Relaxed structures: LiYSe2

In LiYSe2, every Li atom was replaced by K or Cs. Each began in the structure of LiYSe2, and the atoms and the lattice relaxed within its symmetry.

LiYSe2 (P-3m1), relaxed in HSE06 (VASP):
{"group": "P-3m1", "cell": {"a": 3.997, "c": 6.704}, "sites": [["Li", "1a", 0, 0, 0], ["Se", "2d", "1/3", "2/3", 0.2494], ["Y", "1b", 0, 0, 0.5]]}

LiYSe2 (P-3m1), relaxed in PBEsol (Quantum ESPRESSO):
{"group": "P-3m1", "cell": {"a": 3.951, "c": 6.611}, "sites": [["Li", "1a", 0, 0, 0], ["Se", "2d", "1/3", "2/3", 0.2454], ["Y", "1b", 0, 0, 0.5]]}

LiYSe2 (P-3m1), relaxed in BLYP (SIESTA):
{"group": "P-3m1", "cell": {"a": 4.092, "c": 6.878}, "sites": [["Li", "1a", 0, 0, 0], ["Se", "2d", "1/3", "2/3", 0.254], ["Y", "1b", 0, 0, 0.5]]}

KYSe2 (P-3m1), relaxed in HSE06 (VASP):
{"group": "P-3m1", "cell": {"a": 4.16, "c": 7.872}, "sites": [["K", "1a", 0, 0, 0], ["Se", "2d", "1/3", "2/3", 0.2976], ["Y", "1b", 0, 0, 0.5]]}

KYSe2 (P-3m1), relaxed in PBEsol (Quantum ESPRESSO):
{"group": "P-3m1", "cell": {"a": 4.11, "c": 7.778}, "sites": [["K", "1a", 0, 0, 0], ["Se", "2d", "1/3", "2/3", 0.2951], ["Y", "1b", 0, 0, 0.5]]}

KYSe2 (P-3m1), relaxed in BLYP (SIESTA):
{"group": "P-3m1", "cell": {"a": 4.253, "c": 7.98}, "sites": [["K", "1a", 0, 0, 0], ["Se", "2d", "1/3", "2/3", 0.2979], ["Y", "1b", 0, 0, 0.5]]}

CsYSe2 (P-3m1), relaxed in PBEsol (Quantum ESPRESSO):
{"group": "P-3m1", "cell": {"a": 4.163, "c": 8.386}, "sites": [["Cs", "1a", 0, 0, 0], ["Se", "2d", "1/3", "2/3", 0.3133], ["Y", "1b", 0, 0, 0.5]]}

CsYSe2 (P-3m1), relaxed in BLYP (SIESTA):
{"group": "P-3m1", "cell": {"a": 4.332, "c": 8.64}, "sites": [["Cs", "1a", 0, 0, 0], ["Se", "2d", "1/3", "2/3", 0.3174], ["Y", "1b", 0, 0, 0.5]]}
